Relaxed structures: AlBNP

In AlBNP, one N atom in 8 was replaced by C or O. All runs used one cell of 32 atoms, in which the atoms and the lattice relaxed.

AlBNP (Pmc21), relaxed in r2SCAN+D3(BJ):
{"group": "Pmc2_1", "cell": {"a": 3.216, "b": 5.701, "c": 4.996}, "sites": [["Al", "2b", 0.5, 0.2209, 0.9439], ["B", "2a", 0, 0.3808, 0.5339], ["N", "2a", 0, 0.3852, 0.8632], ["P", "2b", 0.5, 0.1969, 0.409]]}

AlBNP (Pmc21), relaxed in HSE06:
{"group": "Pmc2_1", "cell": {"a": 3.218, "b": 5.7, "c": 5.012}, "sites": [["Al", "2b", 0.5, 0.2221, 0.9452], ["B", "2a", 0, 0.381, 0.5342], ["N", "2a", 0, 0.3859, 0.8618], ["P", "2b", 0.5, 0.1974, 0.4089]]}

C substituting for N in AlBNP (Pmc21), 1 in 8, relaxed in r2SCAN:
32
Lattice="0 5.7809 -5.035 0 -5.7744 -5.0276 -6.4053 0.0033 -5.0313" pbc="T T T"
P -4.779 -1.134 -10.525
Al -4.804 1.253 -10.311
B -3.196 -2.219 -9.892
N -3.205 -2.236 -8.24
N -3.2 3.541 -8.244
P -4.8 -4.637 -8.037
P -4.795 1.131 -7.979
P -1.605 1.14 -8.041
Al -4.81 -1.277 -7.818
Al -1.608 -1.258 -7.829
Al -4.797 4.52 -7.832
B -3.22 -3.56 -7.363
B -3.185 2.218 -7.366
B 0 2.251 -7.382
C 0 2.271 -5.753
N -3.218 -3.535 -5.727
N 0 -3.528 -5.729
N -3.187 2.242 -5.731
P -4.809 -1.12 -5.486
P -1.626 -1.137 -5.494
P -1.597 4.657 -5.49
Al -1.612 -4.5 -5.33
Al -1.601 1.25 -5.279
Al -4.793 1.277 -5.334
B -3.209 -2.222 -4.861
B 0 -2.205 -4.876
B 0 3.547 -4.808
N 0 -2.225 -3.254
N 0 3.549 -3.178
P -1.61 1.128 -2.948
Al -1.596 -1.28 -2.787
B 0 2.227 -2.329

C substituting for N in AlBNP (Pmc21), 1 in 8, relaxed in PBEsol:
32
Lattice="0 5.7817 -5.0207 0 -5.7773 -5.0158 -6.3815 0.0022 -5.0183" pbc="T T T"
P -4.759 -1.137 -10.492
Al -4.789 1.25 -10.29
B -3.183 -2.227 -9.86
N -3.192 -2.253 -8.225
N -3.189 3.526 -8.228
P -4.783 -4.639 -8.01
P -4.777 1.13 -7.953
P -1.599 1.141 -8.013
Al -4.792 -1.277 -7.803
Al -1.603 -1.257 -7.811
Al -4.779 4.523 -7.814
B 0 2.254 -7.369
B -3.207 -3.557 -7.338
B -3.174 2.222 -7.34
N -3.207 -3.523 -5.719
N 0 -3.519 -5.721
N -3.175 2.256 -5.721
C 0 2.288 -5.744
P -4.794 -1.124 -5.467
P -1.622 -1.139 -5.474
P -1.588 4.656 -5.47
Al -1.608 -4.507 -5.32
Al -1.593 1.248 -5.272
Al -4.774 1.273 -5.322
B 0 -2.211 -4.864
B -3.199 -2.229 -4.841
B 0 3.547 -4.784
N 0 -2.241 -3.257
N 0 3.537 -3.171
P -1.605 1.128 -2.935
Al -1.589 -1.279 -2.785
B 0 2.229 -2.317

C substituting for N in AlBNP (Pmc21), 1 in 8, relaxed in r2SCAN+D3(BJ):
32
Lattice="0 5.7602 -5.017 0 -5.755 -5.0111 -6.3792 0.0026 -5.014" pbc="T T T"
P -4.759 -1.129 -10.49
Al -4.785 1.245 -10.276
B -3.183 -2.211 -9.857
N -3.192 -2.23 -8.211
N -3.187 3.528 -8.214
P -4.781 -4.624 -8.01
P -4.776 1.124 -7.952
P -1.598 1.134 -8.013
Al -4.79 -1.271 -7.793
Al -1.601 -1.252 -7.804
Al -4.778 4.505 -7.807
B 0 2.241 -7.356
B -3.207 -3.55 -7.336
B -3.172 2.208 -7.339
N -3.205 -3.524 -5.707
N 0 -3.516 -5.709
N -3.174 2.234 -5.71
C 0 2.263 -5.731
P -4.79 -1.116 -5.468
P -1.62 -1.132 -5.476
P -1.59 4.642 -5.471
Al -1.606 -4.488 -5.313
Al -1.595 1.242 -5.262
Al -4.774 1.27 -5.316
B 0 -2.196 -4.859
B -3.197 -2.214 -4.843
B 0 3.536 -4.79
N 0 -2.218 -3.243
N 0 3.536 -3.165
P -1.604 1.122 -2.938
Al -1.589 -1.274 -2.779
B 0 2.217 -2.319

O substituting for N in AlBNP (Pmc21), 1 in 8, relaxed in r2SCAN:
32
Lattice="0 5.7084 -5.1338 0 -5.7025 -5.1269 -6.4027 0.003 -5.1304" pbc="T T T"
P -4.767 -1.077 -10.756
Al -4.787 1.264 -10.448
B -3.193 -2.15 -10.093
N -3.206 -2.177 -8.404
N -3.197 3.529 -8.407
N 0 -2.159 -8.311
P -4.769 -4.583 -8.202
P -1.634 1.123 -8.206
B 0 2.088 -8.168
P -4.784 1.113 -8.115
Al -4.822 -1.279 -7.938
Al -1.62 -1.233 -7.937
Al -4.783 4.473 -7.941
B -3.215 -3.51 -7.518
B -3.188 2.196 -7.521
N 0 -3.479 -5.869
N -3.222 -3.493 -5.841
N -3.181 2.213 -5.845
P -4.851 -1.169 -5.582
P -1.636 -1.08 -5.626
P -1.552 4.537 -5.586
Al -1.609 -4.465 -5.441
Al -4.794 1.24 -5.444
O 0 2.136 -5.389
Al -1.616 1.261 -5.318
B 0 -2.099 -5.095
B -3.21 -2.153 -4.963
B 0 3.522 -4.777
N 0 -2.183 -3.445
P -1.619 1.11 -2.985
Al -1.581 -1.282 -2.808
B 0 2.182 -2.364

O substituting for N in AlBNP (Pmc21), 1 in 8, relaxed in PBEsol:
32
Lattice="0 5.7229 -5.0926 0 -5.7182 -5.0871 -6.3915 0.0024 -5.0899" pbc="T T T"
P -4.757 -1.084 -10.657
Al -4.778 1.264 -10.395
B -3.188 -2.165 -9.999
N -3.199 -2.2 -8.342
N -3.192 3.521 -8.345
P -4.753 -4.599 -8.117
P -4.778 1.121 -8.052
P -1.639 1.121 -8.12
B 0 2.085 -8.089
Al -4.812 -1.273 -7.891
Al -1.616 -1.238 -7.884
Al -4.775 4.482 -7.887
B -3.19 2.213 -7.45
B -3.202 -3.508 -7.447
N -3.209 -3.483 -5.799
N 0 -3.477 -5.82
N -3.182 2.237 -5.802
P -1.634 -1.087 -5.567
P -4.84 -1.172 -5.531
P -1.551 4.549 -5.533
Al -1.604 -4.482 -5.406
Al -4.787 1.238 -5.409
O 0 2.157 -5.377
Al -1.613 1.262 -5.306
B 0 -2.114 -5.042
B -3.204 -2.167 -4.909
B 0 3.526 -4.743
N 0 -2.207 -3.412
N 0 3.537 -3.159
P -1.614 1.118 -2.963
Al -1.579 -1.276 -2.801
B 0 2.194 -2.34

O substituting for N in AlBNP (Pmc21), 1 in 8, relaxed in r2SCAN+D3(BJ):
32
Lattice="0 5.689 -5.1103 0 -5.6831 -5.1034 -6.3822 0.0029 -5.1068" pbc="T T T"
P -4.752 -1.071 -10.706
Al -4.771 1.26 -10.408
B -3.183 -2.141 -10.043
N -3.196 -2.171 -8.365
N -3.187 3.516 -8.368
P -4.752 -4.569 -8.161
P -1.63 1.117 -8.164
P -4.769 1.108 -8.081
B 0 2.078 -8.123
Al -4.806 -1.272 -7.904
Al -1.614 -1.229 -7.904
Al -4.768 4.457 -7.908
B -3.203 -3.499 -7.48
B -3.18 2.187 -7.483
N -3.209 -3.479 -5.814
N 0 -3.467 -5.84
N -3.173 2.207 -5.817
P -4.835 -1.163 -5.557
P -1.631 -1.074 -5.599
P -1.547 4.523 -5.56
Al -1.603 -4.451 -5.416
Al -4.78 1.235 -5.419
O 0 2.129 -5.372
Al -1.611 1.257 -5.301
B 0 -2.09 -5.068
B -3.199 -2.144 -4.936
B 0 3.511 -4.757
N 0 -2.176 -3.425
N 0 3.53 -3.17
P -1.613 1.105 -2.974
Al -1.576 -1.275 -2.798
B 0 2.172 -2.352
